Relaxed structures: Li2La2Ti3Se10

In Li2La2Ti3Se10 at 4 GPa, every Ti atom was replaced by Zr, Sn or Hf. Each began in the structure of Li2La2Ti3Se10, and the atoms and the lattice relaxed at 4 GPa within its symmetry.

Li2La2Zr3Se10 (I4/mmm), at 4 GPa, relaxed in PBEsol (VASP):
{"group": "I4/mmm", "cell": {"a": 5.084, "c": 29.315}, "sites": [["La", "4e", 0, 0, 0.4135], ["Li", "4d", 0, 0.5, 0.25], ["Se", "4c", 0, 0.5, 0], ["Se", "4e", 0, 0, 0.0852], ["Se", "4e", 0, 0, 0.261], ["Se", "8g", 0, 0.5, 0.151], ["Zr", "2a", 0, 0, 0], ["Zr", "4e", 0, 0, 0.177]]}

Li2La2Sn3Se10 (I4/mmm), at 4 GPa, relaxed in PBEsol (VASP):
{"group": "I4/mmm", "cell": {"a": 5.068, "c": 29.325}, "sites": [["La", "4e", 0, 0, 0.4163], ["Li", "4d", 0, 0.5, 0.25], ["Se", "4c", 0, 0.5, 0], ["Se", "4e", 0, 0, 0.0861], ["Se", "4e", 0, 0, 0.2684], ["Se", "8g", 0, 0.5, 0.1479], ["Sn", "2a", 0, 0, 0], ["Sn", "4e", 0, 0, 0.1821]]}

Li2La2Hf3Se10 (I4/mmm), at 4 GPa, relaxed in PBEsol (VASP):
{"group": "I4/mmm", "cell": {"a": 5.062, "c": 29.297}, "sites": [["Hf", "2a", 0, 0, 0], ["Hf", "4e", 0, 0, 0.1761], ["La", "4e", 0, 0, 0.4129], ["Li", "4d", 0, 0.5, 0.25], ["Se", "4c", 0, 0.5, 0], ["Se", "4e", 0, 0, 0.0848], ["Se", "4e", 0, 0, 0.2594], ["Se", "8g", 0, 0.5, 0.1518]]}
